Relaxed structures: ZrAl3

The amount of Hg in ZrAl3 was varied, by putting it in place of one Al atom (site 3 of 3) in cells of 32, 16 and 8 atoms. In each cell the atoms and the lattice relaxed.

ZrAl3 (I4/mmm), relaxed in LDA (GPAW):
{"group": "I4/mmm", "cell": {"a": 3.953, "c": 17.043}, "sites": [["Al", "4c", 0, 0.5, 0], ["Al", "4d", 0, 0.5, 0.25], ["Al", "4e", 0, 0, 0.3747], ["Zr", "4e", 0, 0, 0.1187]]}

Hg substituting for Al (site 3 of 3) in ZrAl3 (I4/mmm), 4.17% Hg, relaxed in r2SCAN (VASP):
32
Lattice="0.0013 -8.0409 -0.0011 8.0409 -0.0013 0.0011 -2.0087 -2.0087 8.6177" pbc="T T T"
Al 2.011 -8.03 -0.001
Al 6.032 -7.989 0.004
Al 0.012 -6.031 -0.001
Al 4.01 -6.031 0.001
Al 6.031 -4.074 0.006
Al 2.011 -4.032 0.001
Al 0.053 -2.01 0.004
Al 3.968 -2.011 0.006
Zr -0.002 -8.044 2.032
Zr 4.022 -8.045 2.029
Zr -0.003 -4.02 2.029
Zr 4.021 -4.021 2.039
Al 2.012 -6.03 2.172
Al 6.03 -6.031 2.174
Al 2.011 -2.012 2.174
Al 6.03 -2.013 2.161
Al 2.014 -8.042 4.3
Al 6.033 -8.043 4.301
Al 0 -6.028 4.3
Al 4.021 -6.042 4.297
Al 2 -4.021 4.297
Al 6.046 -4.021 4.299
Al -0.001 -2.01 4.301
Al 4.021 -1.996 4.299
Al 0.004 -8.039 6.443
Al 4.023 -8.04 6.451
Al 0.003 -4.019 6.451
Zr 1.974 -6.068 6.57
Zr 6.074 -6.069 6.57
Hg 4.023 -4.019 6.56
Zr 1.973 -1.968 6.57
Zr 6.074 -1.969 6.572

Hg substituting for Al (site 3 of 3) in ZrAl3 (I4/mmm), 4.17% Hg, relaxed in PBEsol (VASP):
32
Lattice="0.001 -8.0159 -0.0012 8.0159 -0.001 0.0012 -2.0024 -2.0024 8.5958" pbc="T T T"
Al 2.005 -8.006 0
Al 6.013 -7.974 0.001
Al 0.011 -6.012 0
Al 3.998 -6.012 0.002
Al 6.012 -4.052 0.003
Al 2.004 -4.019 0.002
Al 0.043 -2.004 0.001
Al 3.965 -2.005 0.003
Zr -0.002 -8.019 2.028
Zr 4.01 -8.02 2.025
Zr -0.003 -4.007 2.025
Zr 4.009 -4.008 2.035
Al 6.011 -2.006 2.148
Al 2.006 -6.011 2.164
Al 6.011 -6.012 2.164
Al 2.005 -2.006 2.164
Al 2.008 -8.017 4.29
Al 6.014 -8.018 4.291
Al 0 -6.009 4.29
Al 4.009 -6.021 4.292
Al 1.996 -4.008 4.292
Al 6.024 -4.008 4.292
Al -0.001 -2.003 4.291
Al 4.009 -1.993 4.292
Al 0.003 -8.014 6.431
Al 4.01 -8.015 6.438
Al 0.002 -4.007 6.438
Hg 4.011 -4.006 6.531
Zr 6.055 -6.05 6.554
Zr 1.968 -6.049 6.554
Zr 1.967 -1.962 6.554
Zr 6.055 -1.962 6.555

Hg substituting for Al (site 3 of 3) in ZrAl3 (I4/mmm), 4.17% Hg, relaxed in PBE (SIESTA):
32
Lattice="0.0002 -8.0841 -0.0007 8.0841 -0.0002 0.0007 -2.0202 -2.0202 8.6529" pbc="T T T"
Al 2.021 -8.072 0.002
Al 0.013 -6.063 0.002
Al 4.03 -6.063 0.005
Al 2.021 -4.055 0.005
Al 6.063 -4.085 0.001
Al 3.999 -2.022 0.001
Zr -0.003 -8.087 2.039
Zr 4.044 -8.087 2.037
Zr -0.003 -4.04 2.037
Zr 4.044 -4.041 2.048
Al 2.022 -6.062 2.182
Al 6.062 -6.062 2.179
Al 2.022 -2.022 2.179
Al 6.062 -2.022 2.161
Al 2.022 -8.085 4.319
Al 6.064 -8.086 4.32
Al -0.001 -6.062 4.319
Al 4.043 -6.073 4.322
Al 2.012 -4.041 4.322
Al 6.075 -4.041 4.323
Al -0.002 -2.02 4.32
Al 4.043 -2.009 4.323
Al 0.001 -8.083 6.472
Al 4.043 -8.083 6.478
Al 0.001 -4.041 6.478
Zr 1.979 -6.105 6.601
Zr 6.108 -6.105 6.601
Hg 4.043 -4.041 6.56
Zr 1.979 -1.976 6.601
Zr 6.108 -1.976 6.601
Al 4.043 -10.061 8.652
Al -1.977 -4.041 8.652

Hg substituting for Al (site 3 of 3) in ZrAl3 (I4/mmm), 8.33% Hg, relaxed in r2SCAN (VASP):
16
Lattice="-4.0503 4.0503 0 -4.049 -4.049 0 2.0245 2.0245 8.6133" pbc="T T T"
Al -4.093 -2.024 0.007
Al -6.074 -0.042 0.007
Al -2.025 0.044 0.007
Al -4.006 2.026 0.007
Zr -4.05 0.001 2.014
Zr 0 0 2.024
Al -2.024 -2.024 2.175
Al -2.025 2.025 2.187
Al -4.048 -2.012 4.283
Al -6.062 0.002 4.283
Al -2.037 -0.001 4.283
Al -4.051 2.013 4.283
Al -4.05 0.001 6.427
Zr -2.024 -2.024 6.56
Hg 0 0 6.575
Zr -2.025 2.025 6.56

Hg substituting for Al (site 3 of 3) in ZrAl3 (I4/mmm), 8.33% Hg, relaxed in PBEsol (VASP):
16
Lattice="-4.036 4.036 0 -4.0348 -4.0348 0 2.0174 2.0174 8.591" pbc="T T T"
Al -4.069 -2.017 0.005
Al -6.053 -0.033 0.005
Al -2.017 0.035 0.005
Al -4.001 2.019 0.005
Zr -4.035 0.001 2.01
Zr 0 0 2.02
Al -2.017 -2.017 2.161
Al -2.018 2.018 2.173
Al -4.034 -2.007 4.278
Al -6.043 0.002 4.278
Al -2.028 0 4.278
Al -4.036 2.008 4.278
Al -4.035 0.001 6.421
Zr -2.017 -2.017 6.545
Hg 0 0 6.535
Zr -2.018 2.018 6.547

Hg substituting for Al (site 3 of 3) in ZrAl3 (I4/mmm), 8.33% Hg, relaxed in PBE (SIESTA):
16
Lattice="-4.0725 4.0725 0 -4.0722 -4.0722 0 2.0361 2.0361 8.6367" pbc="T T T"
Al -4.103 -2.037 0.006
Al -6.109 -0.03 0.006
Al -2.036 0.031 0.006
Al -4.042 2.037 0.006
Zr -4.072 0 2.02
Zr 0 0 2.032
Al -2.036 -2.036 2.174
Al -2.036 2.036 2.181
Al -4.072 -2.023 4.305
Al -6.095 0.001 4.305
Al -2.049 0 4.305
Al -4.073 2.023 4.305
Al -4.072 0 6.456
Hg 0 0 6.53
Zr -2.036 -2.036 6.591
Zr -2.036 2.036 6.592

Hg substituting for Al (site 3 of 3) in ZrAl3 (I4/mmm), 16.7% Hg, relaxed in r2SCAN (VASP):
8
Lattice="0 -4.1007 0 -4.1007 0 0 2.0504 -2.0504 -8.6097" pbc="T T T"
Al -2.05 -4.101 -8.594
Al 0 -2.05 -8.594
Zr -2.05 -2.05 -6.619
Al 0 -4.101 -6.407
Al -2.05 -4.101 -4.346
Al 0 -2.05 -4.346
Hg -2.05 -2.05 -2.102
Zr 0 -4.101 -2.041

Hg substituting for Al (site 3 of 3) in ZrAl3 (I4/mmm), 16.7% Hg, relaxed in PBEsol (VASP):
8
Lattice="0 -4.0834 0 -4.0834 0 0 2.0417 -2.0417 -8.5829" pbc="T T T"
Al -2.042 -4.083 -8.572
Al 0 -2.042 -8.572
Zr -2.042 -2.042 -6.597
Al 0 -4.083 -6.399
Al -2.042 -4.083 -4.321
Al 0 -2.042 -4.321
Hg -2.042 -2.042 -2.097
Zr 0 -4.083 -2.035

Hg substituting for Al (site 3 of 3) in ZrAl3 (I4/mmm), 16.7% Hg, relaxed in LDA (GPAW):
8
Lattice="0 -4.0499 0 -4.0499 0 0 2.0249 -2.0249 -8.5034" pbc="T T T"
Al -2.025 -4.05 -8.495
Al 0 -2.025 -8.495
Zr -2.025 -2.025 -6.538
Al 0 -4.05 -6.337
Al -2.025 -4.05 -4.278
Al 0 -2.025 -4.278
Hg -2.025 -2.025 -2.079
Zr 0 -4.05 -2.016

Hg substituting for Al (site 3 of 3) in ZrAl3 (I4/mmm), 16.7% Hg, relaxed in PBE (SIESTA):
8
Lattice="0 -4.1223 0 -4.1223 0 0 2.0611 -2.0611 -8.6205" pbc="T T T"
Al -2.061 -4.122 -8.612
Al 0 -2.061 -8.612
Zr -2.061 -2.061 -6.623
Al 0 -4.122 -6.434
Al -2.061 -4.122 -4.332
Al 0 -2.061 -4.332
Hg -2.061 -2.061 -2.125
Zr 0 -4.122 -2.031
